Relaxed structures: La4Pt3Au

In La4Pt3Au, every La atom was replaced by Ce, Nd or Sm. Each began in the structure of La4Pt3Au, and the atoms and the lattice relaxed within its symmetry.

La4Pt3Au (Pmm2), relaxed in LDA (our DFT code):
{"group": "Pmm2", "cell": {"a": 3.919, "b": 4.506, "c": 10.992}, "sites": [["Au", "1d", 0.5, 0.5, 0.0499], ["La", "1a", 0, 0, 0.9994], ["La", "1b", 0, 0.5, 0.2789], ["La", "1c", 0.5, 0, 0.5009], ["La", "1d", 0.5, 0.5, 0.765], ["Pt", "1a", 0, 0, 0.7294], ["Pt", "1b", 0, 0.5, 0.5456], ["Pt", "1c", 0.5, 0, 0.2272]]}

La4Pt3Au (Pmm2), relaxed in BEEF-vdW (VASP):
{"group": "Pmm2", "cell": {"a": 4.019, "b": 4.71, "c": 11.302}, "sites": [["Au", "1d", 0.5, 0.5, 0.0472], ["La", "1a", 0, 0, 0.0002], ["La", "1b", 0, 0.5, 0.279], ["La", "1c", 0.5, 0, 0.5013], ["La", "1d", 0.5, 0.5, 0.7637], ["Pt", "1a", 0, 0, 0.7319], ["Pt", "1b", 0, 0.5, 0.5433], ["Pt", "1c", 0.5, 0, 0.2296]]}

Ce4Pt3Au (Pmm2), spin-polarized, relaxed in LDA (our DFT code):
{"group": "Pmm2", "cell": {"a": 3.773, "b": 4.398, "c": 10.85}, "sites": [["Au", "1d", 0.5, 0.5, 0.0488], ["Ce", "1a", 0, 0, 0.9971], ["Ce", "1b", 0, 0.5, 0.2792], ["Ce", "1c", 0.5, 0, 0.4995], ["Ce", "1d", 0.5, 0.5, 0.7659], ["Pt", "1a", 0, 0, 0.7313], ["Pt", "1b", 0, 0.5, 0.5432], ["Pt", "1c", 0.5, 0, 0.2312]]}

Ce4Pt3Au (Pmm2), held on the lattice of La4Pt3Au, spin-polarized, relaxed in PBEsol (VASP):
{"group": "Pmm2", "cell": {"a": 3.95, "b": 4.568, "c": 11.019}, "sites": [["Au", "1d", 0.5, 0.5, 0.0507], ["Ce", "1a", 0, 0, 0.9984], ["Ce", "1b", 0, 0.5, 0.2797], ["Ce", "1c", 0.5, 0, 0.5001], ["Ce", "1d", 0.5, 0.5, 0.7626], ["Pt", "1a", 0, 0, 0.7296], ["Pt", "1b", 0, 0.5, 0.5447], ["Pt", "1c", 0.5, 0, 0.2304]]}

Ce4Pt3Au (Pmm2), held on the lattice of La4Pt3Au, spin-polarized, relaxed in LDA (our DFT code):
{"group": "Pmm2", "cell": {"a": 3.919, "b": 4.506, "c": 10.994}, "sites": [["Au", "1d", 0.5, 0.5, 0.0498], ["Ce", "1a", 0, 0, 0.9987], ["Ce", "1b", 0, 0.5, 0.279], ["Ce", "1c", 0.5, 0, 0.5003], ["Ce", "1d", 0.5, 0.5, 0.7624], ["Pt", "1a", 0, 0, 0.7311], ["Pt", "1b", 0, 0.5, 0.5434], ["Pt", "1c", 0.5, 0, 0.2316]]}
